Relaxed structures: Cu4InAu3Sn4

Biaxial strain was applied to Cu4InAu3Sn4 in the (001) plane. Positive strain is tensile. The atoms and the rest of the lattice relaxed, so that the only stress is the imposed one.

Cu4InAu3Sn4 (P4mm), -0.8% biaxial strain in the (001) plane, relaxed in PBE (GPAW):
{"group": "P4mm", "cell": {"a": 4.252, "c": 12.842}, "sites": [["Au", "1a", 0, 0, 0.868], ["Au", "1b", 0.5, 0.5, 0.3681], ["Au", "1b", 0.5, 0.5, 0.63], ["Cu", "2c", 0, 0.5, 0.5008], ["Cu", "2c", 0, 0.5, 0.9982], ["In", "1a", 0, 0, 0.1302], ["Sn", "1a", 0, 0, 0.3573], ["Sn", "1a", 0, 0, 0.6525], ["Sn", "1b", 0.5, 0.5, 0.1497], ["Sn", "1b", 0.5, 0.5, 0.846]]}

Cu4InAu3Sn4 (P4mm), +0.8% biaxial strain in the (001) plane, relaxed in PBE (GPAW):
{"group": "P4mm", "cell": {"a": 4.321, "c": 12.67}, "sites": [["Au", "1a", 0, 0, 0.8693], ["Au", "1b", 0.5, 0.5, 0.3697], ["Au", "1b", 0.5, 0.5, 0.6283], ["Cu", "2c", 0, 0.5, 0.5009], ["Cu", "2c", 0, 0.5, 0.9981], ["In", "1a", 0, 0, 0.1289], ["Sn", "1a", 0, 0, 0.3588], ["Sn", "1a", 0, 0, 0.6515], ["Sn", "1b", 0.5, 0.5, 0.149], ["Sn", "1b", 0.5, 0.5, 0.8466]]}

Cu4InAu3Sn4 (P4mm), +1.6% biaxial strain in the (001) plane, relaxed in PBE (GPAW):
{"group": "P4mm", "cell": {"a": 4.355, "c": 12.583}, "sites": [["Au", "1a", 0, 0, 0.87], ["Au", "1b", 0.5, 0.5, 0.3705], ["Au", "1b", 0.5, 0.5, 0.6273], ["Cu", "2c", 0, 0.5, 0.5009], ["Cu", "2c", 0, 0.5, 0.998], ["In", "1a", 0, 0, 0.1283], ["Sn", "1a", 0, 0, 0.3597], ["Sn", "1a", 0, 0, 0.6509], ["Sn", "1b", 0.5, 0.5, 0.1486], ["Sn", "1b", 0.5, 0.5, 0.8468]]}

Cu4InAu3Sn4 (P4mm), +1.6% biaxial strain in the (001) plane, other dimensions held, relaxed in PBE (GPAW):
{"group": "P4mm", "cell": {"a": 4.355, "c": 12.755}, "sites": [["Au", "1a", 0, 0, 0.8698], ["Au", "1b", 0.5, 0.5, 0.3709], ["Au", "1b", 0.5, 0.5, 0.6275], ["Cu", "2c", 0, 0.5, 0.5011], ["Cu", "2c", 0, 0.5, 0.9975], ["In", "1a", 0, 0, 0.128], ["Sn", "1a", 0, 0, 0.3594], ["Sn", "1a", 0, 0, 0.6516], ["Sn", "1b", 0.5, 0.5, 0.1492], ["Sn", "1b", 0.5, 0.5, 0.8463]]}
